B3SbN2As2 (P3m1)

B3SbN2As2 was modelled from Ga3AlN2P2 (P3m1; itself made from GaN by substitution) by replacing Ga by B, then replacing P by As, then replacing Al by Sb.

Method
GPAW relaxed the cell in PBEsol, with GPAW's PBE PAW data sets, plane waves to 850 eV, Gaussian smearing of 0.1 eV. A copy was also relaxed with the machine-learned potential PET-OMAD-S.

Computing times, on virtual CPUs of a shared server
Method | k-points | One run
PBEsol (GPAW) | 13×13×3 | 4.3 min on 2 CPUs
r2SCAN (VASP) | 13×13×3 | not given
PET-OMAD-S | n/a | under 1 s on 1 CPU
One run is the wall time to compute the 8-atom cell from scratch, at fixed geometry with those k-points, plus any analysis of its bands, orbitals and charges, which differs between methods.

The cell's proportions changed by 23% as it relaxed. A machine-learned potential finds that this structure, once disturbed, distorts and gains at least 219 meV per atom. The density of states is a broadened average over interpolated bands, and can be 20% or more from the value at the Fermi level itself.

Structure
data_B3SbN2As2
_symmetry_space_group_name_H-M 'P3m1'
_symmetry_Int_Tables_number 156
_cell_length_a 3.051
_cell_length_b 3.051
_cell_length_c 12.574
_cell_angle_alpha 90
_cell_angle_beta 90
_cell_angle_gamma 120
loop_
_atom_site_label
_atom_site_fract_x
_atom_site_fract_y
_atom_site_fract_z
N1 0.6667 0.3333 0.4589
N2 0.6667 0.3333 0.8526
Sb1 0.3333 0.6667 0.9605
As1 0.3333 0.6667 0.2482
As2 0.3333 0.6667 0.6611
B1 0.6667 0.3333 0.3362
B2 0.3333 0.6667 0.496
B3 0.6667 0.3333 0.7365

Stability
At 0 K, PET-OMAD-S finds it unstable against strain. In PBEsol it is unstable against its elements.

Properties
Method | Formation energy (eV/atom) | Volume per atom (Å³) | Density of states at E_F (states/eV per atom)
PBEsol | 0.203 | 12.67 | 0.16
PET-OMAD-S | 0.209 | 12.77 | n/a

It has no band gap in PBEsol.